Crystal record: SrGa2HfO6 (R32)

This crystal was modelled from SrAl2HfO6 (R32; itself made from LaAlO3 by substitution) by replacing Al by Ga.

PBEsol: plane-wave DFT (VASP), gave the structure
HSE06@PBE: hybrid DFT (GPAW), at the PBEsol geometry
SevenNet-0: machine-learned potential, relaxed for itself
r2SCAN: meta-GGA DFT (VASP), relaxed for itself

Computing times, on virtual CPUs of a shared server
Method | k-points | One run
PBEsol (VASP) | 8×8×8 | not given
r2SCAN (VASP) | 8×8×8 | not given
HSE06@PBE (GPAW) | 5×5×5 | 5.9 min on 6 CPUs
SevenNet-0 | n/a | under 1 s on 1 CPU
One run is the wall time to compute the 10-atom cell from scratch, at fixed geometry with those k-points, plus any analysis of its bands, orbitals and charges, which differs between methods.

A machine-learned potential finds that this structure, once disturbed, distorts and gains at least 130 meV per atom.

Trigonal, R32 (No. 155, hexagonal axes), with a = 5.417 Å, c = 13.009 Å
O 9d (0, 0.4348, 0), 9e (0, 0.6269, 1/2)
Ga 6c (0, 0, 0.2522)
Sr 3a (0, 0, 0)
Hf 3b (0, 0, 1/2)

Sr has 3 O at 2.36 Å; Hf has 3 O at 2.02 Å; Ga has 6 O at 1.92 to 2.04 Å.

At 0 K, SevenNet-0 finds it unstable, with imaginary vibration at the zone centre (down to 244i cm⁻¹).

Property | Method and value
Band gap (eV) | PBEsol gives 3.32, HSE06@PBE gives 5.05, r2SCAN gives 4.04
Formation energy (eV/atom) | PBEsol gives −2.495
Volume per atom (Å³) | PBEsol gives 11.02, SevenNet-0 gives 11.45, r2SCAN gives 11.08
Harmonic-mean electron mass (m_e) | PBEsol gives 0.439
Harmonic-mean hole mass (m_e) | PBEsol gives 2.16

In PBEsol the gap is indirect; the valence edge is mainly O p; the conduction edge is mainly Ga s and O s.